Relaxed structures: YAuBi2

The outermost plane of Bi on both faces of a (101) film of YAuBi2 was replaced by P, Sn or Sb. The film has 16 atoms in its cell. They relaxed, at the in-plane lattice that an earlier step gave it.

A (101) film of YAuBi2, about 8 Å thick ({112} on the underlying tetragonal axes), relaxed in PBEsol:
16
Lattice="10.5156 0 0 0 4.6222 0 0 0 20.8775" pbc="T T F"
Bi 8.303 0 6.668
Bi 4.258 0 7.342
Au 9.742 2.311 7.429
Y 0.832 0 8.431
Y 6.606 2.311 8.399
Bi 3.234 2.311 9.248
Au 8.379 0 9.566
Bi 10.284 2.311 10.314
Bi 5.669 0 10.564
Au 7.573 2.311 11.311
Bi 2.203 0 11.63
Y 4.604 2.311 12.446
Y 9.346 0 12.478
Au 6.211 0 13.448
Bi 1.179 2.311 13.535
Bi 7.649 2.311 14.209

A (101) film of YAuBi2, about 8 Å thick ({112} on the underlying tetragonal axes), relaxed in r2SCAN (doubtful: this method may have relaxed the cell to another structure than the given one):
16
Lattice="10.5156 0 0 0 4.6222 0 0 0 20.8775" pbc="T T F"
Bi 8.259 0 6.457
Bi 3.746 0 7.015
Au 9.378 2.311 7.558
Y 0.665 0 8.296
Y 6.401 2.311 8.448
Bi 3.215 2.311 8.96
Au 8.252 0 9.479
Bi 10.337 2.311 10.307
Bi 5.615 0 10.571
Au 7.7 2.311 11.398
Bi 2.222 0 11.917
Y 9.551 0 12.43
Y 4.772 2.311 12.582
Au 6.574 0 13.32
Bi 1.69 2.311 13.863
Bi 7.694 2.311 14.42

A (101) film of YAuBi2, about 8 Å thick ({112} on the underlying tetragonal axes), with P for the outermost Bi, relaxed in PBEsol:
16
Lattice="10.5156 0 0 0 4.6222 0 0 0 20.5409" pbc="T T F"
P 8.629 0 7.099
Au 9.955 2.311 7.119
Bi 4.433 0 7.304
Y 7.092 2.311 7.957
Y 0.851 0 8.182
Bi 3.2 2.311 9.11
Au 8.526 0 9.568
Bi 10.27 2.311 10.233
Bi 5.683 0 10.308
Au 7.427 2.311 10.973
Bi 2.237 0 11.431
Y 4.586 2.311 12.359
Y 8.86 0 12.584
Bi 1.003 2.311 13.237
Au 5.998 0 13.422
P 7.324 2.311 13.441

A (101) film of YAuBi2, about 8 Å thick ({112} on the underlying tetragonal axes), with P for the outermost Bi, relaxed in r2SCAN:
16
Lattice="10.5156 0 0 0 4.6222 0 0 0 20.5409" pbc="T T F"
Au 10.158 2.311 6.987
P 8.646 0 7.085
Bi 4.493 0 7.284
Y 7.205 2.311 7.857
Y 0.888 0 8.094
Bi 3.176 2.311 9.11
Au 8.592 0 9.597
Bi 5.702 0 10.232
Bi 10.25 2.311 10.309
Au 7.361 2.311 10.944
Bi 2.261 0 11.431
Y 4.549 2.311 12.447
Y 8.747 0 12.684
Bi 0.943 2.311 13.257
P 7.307 2.311 13.456
Au 5.795 0 13.554

A (101) film of YAuBi2, about 8 Å thick ({112} on the underlying tetragonal axes), with Sn for the outermost Bi, relaxed in PBEsol:
16
Lattice="10.5156 0 0 0 4.6222 0 0 0 20.5409" pbc="T T F"
Sn 8.487 0 6.543
Au 9.765 2.311 7.126
Bi 4.559 0 7.22
Y 6.756 2.311 8.187
Y 0.905 0 8.278
Bi 3.243 2.311 9.087
Au 8.477 0 9.361
Bi 10.211 2.311 10.145
Bi 5.741 0 10.396
Au 7.475 2.311 11.18
Bi 2.194 0 11.454
Y 4.532 2.311 12.262
Y 9.196 0 12.354
Bi 0.878 2.311 13.321
Au 6.188 0 13.415
Sn 7.466 2.311 13.998

A (101) film of YAuBi2, about 8 Å thick ({112} on the underlying tetragonal axes), with Sn for the outermost Bi, relaxed in r2SCAN (doubtful: this method may have relaxed the cell to another structure than the given one):
16
Lattice="10.5156 0 0 0 4.6222 0 0 0 20.5409" pbc="T T F"
Sn 8.503 0 6.406
Au 9.788 2.311 6.748
Bi 4.023 0 7.068
Y 0.856 0 8.161
Y 6.627 2.311 8.219
Bi 3.38 2.311 9.012
Au 8.338 0 9.177
Bi 10.037 2.311 9.895
Bi 5.915 0 10.646
Au 7.614 2.311 11.364
Bi 2.057 0 11.529
Y 9.326 0 12.322
Y 4.58 2.311 12.38
Bi 1.414 2.311 13.473
Au 6.164 0 13.793
Sn 7.449 2.311 14.135

A (101) film of YAuBi2, about 8 Å thick ({112} on the underlying tetragonal axes), with Sb for the outermost Bi, relaxed in PBEsol:
16
Lattice="10.5156 0 0 0 4.6222 0 0 0 20.5409" pbc="T T F"
Sb 8.415 0 6.676
Bi 4.282 0 7.212
Au 9.795 2.311 7.177
Y 6.701 2.311 8.162
Y 0.866 0 8.256
Bi 3.247 2.311 9.103
Au 8.408 0 9.448
Bi 10.268 2.311 10.136
Bi 5.684 0 10.405
Au 7.544 2.311 11.093
Bi 2.19 0 11.438
Y 4.571 2.311 12.285
Y 9.251 0 12.379
Bi 1.154 2.311 13.329
Au 6.157 0 13.364
Sb 7.537 2.311 13.865

A (101) film of YAuBi2, about 8 Å thick ({112} on the underlying tetragonal axes), with Sb for the outermost Bi, relaxed in r2SCAN:
16
Lattice="10.5156 0 0 0 4.6222 0 0 0 20.5409" pbc="T T F"
Sb 8.402 0 6.609
Bi 4.136 0 7.108
Au 9.776 2.311 7.105
Y 0.851 0 8.225
Y 6.638 2.311 8.151
Bi 3.277 2.311 9.033
Au 8.371 0 9.401
Bi 10.24 2.311 10.088
Bi 5.713 0 10.453
Au 7.582 2.311 11.14
Bi 2.159 0 11.508
Y 4.585 2.311 12.315
Y 9.314 0 12.39
Au 6.176 0 13.436
Bi 1.301 2.311 13.433
Sb 7.55 2.311 13.932
